Relaxed structures: BNbO4

One point defect at a time was put into BNbO4: B vacancy; O vacancy; Nb vacancy. The perfect cell has 36 atoms. Its lattice was held, and the atoms relaxed.

BNbO4 (I41/amd), relaxed in PBE (VASP):
{"group": "I4_1/amd", "origin": 2, "cell": {"a": 6.283, "c": 5.51}, "sites": [["B", "4b", 0, 0.25, 0.375], ["Nb", "4a", 0, 0.25, 0.875], ["O", "16h", 0, 0.0722, 0.1992]]}

A neutral B vacancy in BNbO4 (I41/amd), 36-atom cell, spin-polarized, relaxed in PBE (VASP):
{"group": "I-4m2", "cell": {"a": 6.283, "c": 16.53}, "sites": [["B", "2c", 0, 0.5, 0.25], ["B", "4e", 0, 0, 0.332], ["B", "4f", 0, 0.5, 0.5819], ["Nb", "2b", 0, 0, 0.5], ["Nb", "2d", 0, 0.5, 0.75], ["Nb", "4e", 0, 0, 0.1623], ["Nb", "4f", 0, 0.5, 0.0853], ["O", "8i", 0, 0.1768, 0.3908], ["O", "8i", 0, 0.1785, 0.7262], ["O", "8i", 0, 0.1879, 0.0622], ["O", "8i", 0, 0.3208, 0.5245], ["O", "8i", 0, 0.3215, 0.1928], ["O", "8i", 0, 0.3231, 0.8593]]}

A neutral O vacancy in BNbO4 (I41/amd), 36-atom cell, relaxed in PBE (VASP):
35
Lattice="-6.2832 0 0 0 -6.2832 0 3.1416 3.1416 8.2652" pbc="T T T"
Nb 0 -6.282 0
B -3.142 -2.937 0.129
O -4.256 0.077 0.387
O -2.027 0.077 0.387
O -4.258 -3.158 0.958
O -2.026 -3.158 0.958
Nb 0 -3.149 1.375
B -3.142 0.038 1.354
O 0 -5.169 1.801
O 0 -1.124 1.767
O -3.142 -1.119 2.306
O -3.142 -5.153 2.357
Nb -3.142 -3.148 2.788
B 0 -0.016 2.755
O -1.118 -3.14 3.167
O 1.118 -3.14 3.167
O -1.13 -0.042 3.704
O 1.13 -0.042 3.704
B 0 -3.165 4.135
Nb -3.142 -0.01 4.128
O -3.142 -2.036 4.533
O -3.142 -4.27 4.555
O 0 -4.265 5.096
O 0 -2.033 5.127
B -3.142 -3.144 5.518
Nb 0 -0.044 5.502
O -2.019 -0.037 5.931
O 2.019 -0.037 5.931
O -2.025 -3.131 6.472
O 2.025 -3.131 6.472
Nb 0 -3.134 6.832
B -3.142 -0.015 6.885
O 0 1.04 7.313
O -3.142 -1.116 7.869
O -3.142 1.114 7.85

A neutral Nb vacancy in BNbO4 (I41/amd), 36-atom cell, spin-polarized, relaxed in PBE (VASP):
{"group": "I-4m2", "cell": {"a": 6.283, "c": 16.53}, "sites": [["B", "2b", 0, 0, 0.5], ["B", "2d", 0, 0.5, 0.75], ["B", "4e", 0, 0, 0.164], ["B", "4f", 0, 0.5, 0.0881], ["Nb", "2c", 0, 0.5, 0.25], ["Nb", "4e", 0, 0, 0.3328], ["Nb", "4f", 0, 0.5, 0.5823], ["O", "8i", 0, 0.1762, 0.5593], ["O", "8i", 0, 0.1781, 0.2247], ["O", "8i", 0, 0.1866, 0.8861], ["O", "8i", 0, 0.3206, 0.6925], ["O", "8i", 0, 0.3216, 0.3559], ["O", "8i", 0, 0.3368, 0.026]]}
